Orthorhombic Ba2NiTl2O6 from first principles

The starting structure is that of Tl2Ba2CuO6 (Cmce), with Cu replaced by Ni.

VASP relaxed the atoms and the lattice in PBE+U, with PBE PAW potentials (O, Ni_pv, Ba_sv_GW, Tl_d), a 520 eV cutoff, Gaussian smearing of 0.05 eV, U = 6.2 eV on Ni d and 4×4×4 k-points along the computed cell's own vectors. r2SCAN was run once at that geometry, with no U, from the same starting spins. The spins are collinear and spin–orbit coupling is left out, so no moment has an orbital part. An atom's moment is the part within a sphere round it, so the atoms' moments needn't add up to the cell's. In a test, such moments on V to Ni lay typically 0.2 to 0.4 μB from measured ordered moments. In a test, a search of spin orders like the one below ended with antiparallel spins for three in four known antiferromagnets, and with parallel ones for seven in eight ferromagnets.

Computing times, on virtual CPUs of a shared Intel Xeon server
Method | k-points | Work | Runs | Total CPU time
PBE+U (VASP) | 4×4×4 | 1 cell of 22 atoms, relaxed | 28 | 66 h
r2SCAN (VASP) | 4×4×4 | 1 cell of 22 atoms, fixed geometry | 1 | 5.5 h
A total includes any relaxation, mostly from another method's geometry, and further runs for band edges, spin states, other properties or references, whose cells and meshes can differ.

In a metal, r2SCAN tends to overstate moments. The PBE+U formation energy is against the pure elements, each relaxed by the same method but with no U on Ni. It includes the fitted corrections of Wang et al. (2021) that the Materials Project uses: −0.687 eV for each O and −2.541 eV for each Ni. In a test on known compounds, such values lay typically 0.05 eV per atom from measured enthalpies, and over 0.18 in one case of ten. It doesn't show whether the crystal is stable against other compounds.

The crystal is orthorhombic (Aea2). Its 22-atom cell in JSON:
{"lattice_angstrom": [[5.6847, 0.0, 0.0], [0.0, 0.0, 5.7258], [2.8423, -11.3871, 0.0]], "species": ["O", "O", "O", "O", "O", "O", "O", "O", "O", "O", "O", "O", "Ni", "Ni", "Ba", "Ba", "Ba", "Ba", "Tl", "Tl", "Tl", "Tl"], "fractional": [[0.2667, 0.5638, 0.5771], [0.8433, 0.4339, 0.424], [0.3433, 0.0638, 0.424], [0.7667, 0.9339, 0.5771], [0.3823, 0.5011, 0.2211], [0.6029, 0.4966, 0.78], [0.1029, 0.0011, 0.78], [0.8823, 0.9966, 0.2211], [0.7397, 0.2488, 0.0006], [0.7397, 0.7489, 0.0005], [0.2397, 0.2489, 0.0006], [0.2397, 0.7488, 0.0005], [0.4897, 0.4988, 0.0005], [0.9897, 0.9988, 0.0005], [0.9104, 0.5008, 0.1601], [0.07, 0.4969, 0.8409], [0.57, 0.0008, 0.8409], [0.4104, 0.9969, 0.1601], [0.2752, 0.4712, 0.401], [0.6756, 0.5264, 0.6001], [0.1756, 0.9712, 0.6001], [0.7752, 0.0264, 0.401]]}

Spin moments in μB, in the same order of atoms:
PBE+U: 0.00 0.00 0.00 0.00 0.00 0.00 0.00 0.00 0.00 0.00 0.00 0.00 1.71 −1.71 0.00 0.00 0.00 0.00 0.00 0.00 0.00 0.00
r2SCAN: 0.01 0.01 −0.01 −0.01 0.00 0.00 0.00 0.00 0.01 0.01 0.01 0.01 1.49 −1.44 0.00 0.00 0.00 0.00 0.01 0.01 −0.01 −0.01

Net spin moment of the 22-atom cell: PBE+U gives 0.00 μB, r2SCAN gives 0.08 μB
Formation energy: PBE+U gives −1.799 eV/atom
Volume: PBE+U gives 16.85 Å³ per atom

In PBE+U the state given has antiparallel spins that cancel, and no gap or one of under 0.1 eV. Its spins started with sizes of 3 μB on Ni. The crystal was first relaxed from a start with parallel spins, and one other pattern of signs was then tried at that geometry. That lay 61 meV per atom of Ni below the first state, so it was relaxed in its turn and was taken further. The first had parallel spins, with a net moment of 3.83 μB for this cell. An order that wasn't tried may lie lower. While the symmetry was kept, the lowest of these states had partly filled d levels and no gap. So it was relaxed again with no symmetry, which lets the d orbitals fill otherwise. That lowered it by 41 meV per atom, and gave the structure and values here. The orders weren't compared again. Any distortions of under 0.02 Å were then averaged out. The crystal started in the space group Cmce and ended in Aea2. That change may belong to this one state at 0 K, and need not be seen in a sample.